Relaxed structures: UBi2O6

Films of UBi2O6 with (11-20) faces were cut to different thicknesses. Each has the bulk's composition, and bare surfaces. The in-plane lattice was held at the bulk's, and all atoms relaxed.

UBi2O6 (P-3m1), relaxed in HSE06:
{"group": "P-3m1", "cell": {"a": 3.894, "c": 9.4}, "sites": [["Bi", "2d", "1/3", "2/3", 0.3402], ["O", "2c", 0, 0, 0.2076], ["O", "2d", "1/3", "2/3", 0.0527], ["O", "2d", "1/3", "2/3", 0.5855], ["U", "1a", 0, 0, 0]]}

The (11-20) surface of UBi2O6 (P-3m1), 3.9 Å film, relaxed in HSE06:
18
Lattice="9.4006 0 0 0 6.7435 0 0 0 14.9399" pbc="T T F"
O 9.249 1.403 6.254
O 0.152 5.165 6.254
Bi 6.098 1.038 6.577
Bi 3.303 5.53 6.577
O 3.91 0.956 6.675
O 5.491 5.612 6.675
O 1.972 3.184 6.98
O 7.428 3.385 6.98
U 0 3.284 7.19
U 0 6.656 7.75
O 7.428 0.013 7.96
O 1.972 6.555 7.96
O 5.491 2.24 8.265
O 3.91 4.328 8.265
Bi 3.303 2.158 8.363
Bi 6.098 4.41 8.363
O 0.152 1.793 8.686
O 9.249 4.775 8.686

The (11-20) surface of UBi2O6 (P-3m1), 3.9 Å film, relaxed in PBEsol:
18
Lattice="9.4636 0 0 0 6.7199 0 0 0 14.9399" pbc="T T F"
O 9.308 1.381 6.255
O 0.156 5.164 6.255
O 3.938 0.969 6.637
Bi 6.148 1.043 6.587
Bi 3.316 5.503 6.587
O 5.526 5.576 6.637
O 2.001 3.2 6.953
O 7.462 3.346 6.953
U 0 3.273 7.165
U 0 6.632 7.775
O 2.001 6.559 7.987
O 7.462 6.706 7.987
O 5.526 2.216 8.303
O 3.938 4.329 8.303
Bi 3.316 2.143 8.353
Bi 6.148 4.403 8.353
O 0.156 1.804 8.685
O 9.308 4.741 8.685

The (11-20) surface of UBi2O6 (P-3m1), 3.9 Å film, relaxed in r2SCAN:
18
Lattice="9.4864 0 0 0 6.7566 0 0 0 14.9399" pbc="T T F"
O 9.328 1.395 6.248
O 0.158 5.186 6.248
Bi 6.155 1.041 6.579
Bi 3.332 5.54 6.579
O 3.948 0.962 6.666
O 5.538 5.619 6.666
O 2.001 3.192 6.967
O 7.485 3.389 6.967
U 0 3.29 7.171
U 0 6.669 7.769
O 7.485 0.01 7.973
O 2.001 6.571 7.973
O 5.538 2.241 8.273
O 3.948 4.34 8.273
Bi 3.332 2.162 8.361
Bi 6.155 4.419 8.361
O 0.158 1.808 8.692
O 9.328 4.773 8.692

The (11-20) surface of UBi2O6 (P-3m1), 5.8 Å film, relaxed in HSE06:
27
Lattice="9.4006 0 0 0 6.7435 0 0 0 16.8797" pbc="T T F"
O 1.674 3.081 5.909
O 7.727 3.487 5.909
Bi 6.206 0.794 6.628
O 4.015 1.035 6.611
U 0 3.284 6.633
O 5.385 5.533 6.611
Bi 3.194 5.774 6.628
O 8.827 1.099 6.944
O 0.573 5.469 6.944
O 2.293 0.148 8.44
O 5.801 1.883 8.44
Bi 3.303 2.1 8.44
O 1.045 2.615 8.44
O 8.356 3.953 8.44
Bi 6.098 4.468 8.44
O 3.6 4.685 8.44
O 7.108 6.42 8.44
U 0 6.656 8.44
O 8.827 1.099 9.935
O 0.573 5.469 9.935
U 0 3.284 10.246
Bi 6.206 0.794 10.252
O 4.015 1.035 10.269
O 5.385 5.533 10.269
Bi 3.194 5.774 10.252
O 1.674 3.081 10.97
O 7.727 3.487 10.97

The (11-20) surface of UBi2O6 (P-3m1), 5.8 Å film, relaxed in PBEsol:
27
Lattice="9.4636 0 0 0 6.7199 0 0 0 16.8797" pbc="T T F"
O 1.766 3.119 6.039
O 7.698 3.426 6.039
Bi 6.235 0.848 6.631
O 4.015 1.025 6.609
U 0 3.273 6.635
O 5.448 5.52 6.609
Bi 3.228 5.697 6.631
O 8.876 1.094 6.868
O 0.588 5.451 6.868
O 2.294 0.028 8.44
O 5.764 1.997 8.44
Bi 3.272 2.089 8.44
O 0.922 2.413 8.44
O 8.542 4.133 8.44
O 3.7 4.548 8.44
Bi 6.192 4.456 8.44
O 7.17 6.517 8.44
U 0 6.632 8.44
O 8.876 1.094 10.011
O 0.588 5.451 10.011
Bi 6.235 0.848 10.248
U 0 3.273 10.245
Bi 3.228 5.697 10.248
O 4.015 1.025 10.271
O 5.448 5.52 10.271
O 1.766 3.119 10.841
O 7.698 3.426 10.841

The (11-20) surface of UBi2O6 (P-3m1), 5.8 Å film, relaxed in r2SCAN:
27
Lattice="9.4864 0 0 0 6.7566 0 0 0 16.8797" pbc="T T F"
O 1.728 3.1 5.962
O 7.758 3.481 5.962
Bi 6.254 0.822 6.628
O 4.043 1.03 6.622
U 0 3.29 6.623
O 5.443 5.551 6.622
Bi 3.232 5.759 6.628
O 8.891 1.101 6.902
O 0.595 5.479 6.902
O 2.308 0.095 8.44
O 5.83 1.941 8.44
Bi 3.301 2.102 8.44
O 0.988 2.516 8.44
O 8.498 4.065 8.44
Bi 6.186 4.479 8.44
O 3.657 4.64 8.44
O 7.179 6.486 8.44
U 0 6.669 8.44
O 8.891 1.101 9.978
O 0.595 5.479 9.978
Bi 6.254 0.822 10.252
O 4.043 1.03 10.257
U 0 3.29 10.256
O 5.443 5.551 10.257
Bi 3.232 5.759 10.252
O 1.728 3.1 10.917
O 7.758 3.481 10.917

The (11-20) surface of UBi2O6 (P-3m1), 7.8 Å film, relaxed in HSE06:
36
Lattice="9.4006 0 0 0 6.7435 0 0 0 18.8196" pbc="T T F"
O 1.779 3.117 6.4
O 7.621 3.451 6.4
O 3.973 0.992 6.539
O 5.427 5.576 6.539
Bi 6.161 0.86 6.603
Bi 3.24 5.709 6.603
O 8.954 1.14 6.76
U 0 3.284 6.795
O 0.446 5.428 6.76
O 2.146 0.068 8.203
O 7.255 6.501 8.203
U 0 6.656 8.338
O 5.582 1.956 8.395
Bi 3.222 2.07 8.371
Bi 6.179 4.499 8.371
O 3.819 4.612 8.395
O 0.717 2.275 8.703
O 8.683 4.293 8.703
O 8.683 0.921 10.116
O 0.717 5.647 10.116
Bi 6.179 1.127 10.449
O 3.819 1.241 10.424
O 5.582 5.328 10.424
Bi 3.222 5.441 10.449
U 0 3.284 10.482
O 7.255 3.129 10.617
O 2.146 3.439 10.617
U 0 6.656 12.025
O 0.446 2.056 12.06
O 8.954 4.512 12.06
Bi 3.24 2.337 12.217
Bi 6.161 4.231 12.217
O 5.427 2.205 12.28
O 3.973 4.364 12.28
O 7.621 0.079 12.419
O 1.779 6.489 12.419

The (11-20) surface of UBi2O6 (P-3m1), 7.8 Å film, relaxed in PBEsol:
36
Lattice="9.4636 0 0 0 6.7199 0 0 0 18.8196" pbc="T T F"
O 1.876 3.163 6.479
O 7.588 3.382 6.479
Bi 6.195 0.914 6.608
O 3.983 0.988 6.561
Bi 3.269 5.631 6.608
O 5.481 5.557 6.561
O 9.067 1.159 6.653
O 0.397 5.386 6.653
U 0 3.273 6.804
O 7.354 6.576 8.216
O 2.11 6.689 8.216
Bi 3.214 2.118 8.344
Bi 6.249 4.427 8.344
U 0 6.632 8.297
O 5.601 2.067 8.384
O 3.863 4.478 8.384
O 0.678 2.219 8.649
O 8.786 4.326 8.649
O 8.786 0.966 10.171
O 0.678 5.579 10.171
O 3.863 1.119 10.435
O 5.601 5.427 10.435
Bi 6.249 1.067 10.475
U 0 3.273 10.522
Bi 3.214 5.478 10.475
O 7.354 3.216 10.603
O 2.11 3.329 10.603
U 0 6.632 12.015
O 0.397 2.026 12.167
Bi 3.269 2.271 12.211
Bi 6.195 4.274 12.211
O 9.067 4.519 12.167
O 7.588 0.022 12.34
O 5.481 2.197 12.259
O 3.983 4.348 12.259
O 1.876 6.523 12.34

The (11-20) surface of UBi2O6 (P-3m1), 7.8 Å film, relaxed in r2SCAN:
36
Lattice="9.4864 0 0 0 6.7566 0 0 0 18.8196" pbc="T T F"
O 1.837 3.14 6.418
O 7.65 3.441 6.418
Bi 6.211 0.893 6.602
O 4.005 0.988 6.559
O 5.482 5.593 6.559
Bi 3.275 5.688 6.602
O 9.055 1.158 6.693
O 0.431 5.423 6.693
U 0 3.29 6.78
O 2.143 0.02 8.2
O 7.344 6.561 8.2
U 0 6.669 8.318
O 5.629 2.022 8.389
Bi 3.237 2.095 8.354
Bi 6.249 4.486 8.354
O 3.857 4.559 8.389
O 0.708 2.255 8.673
O 8.778 4.326 8.673
O 8.778 0.947 10.147
O 0.708 5.634 10.147
O 3.857 1.181 10.43
O 5.629 5.4 10.43
Bi 6.249 1.108 10.466
U 0 3.29 10.502
Bi 3.237 5.473 10.466
O 7.344 3.183 10.619
O 2.143 3.398 10.619
U 0 6.669 12.039
O 0.431 2.044 12.126
O 9.055 4.537 12.126
Bi 3.275 2.309 12.218
Bi 6.211 4.271 12.218
O 5.482 2.215 12.26
O 4.005 4.366 12.26
O 7.65 0.062 12.402
O 1.837 6.518 12.402
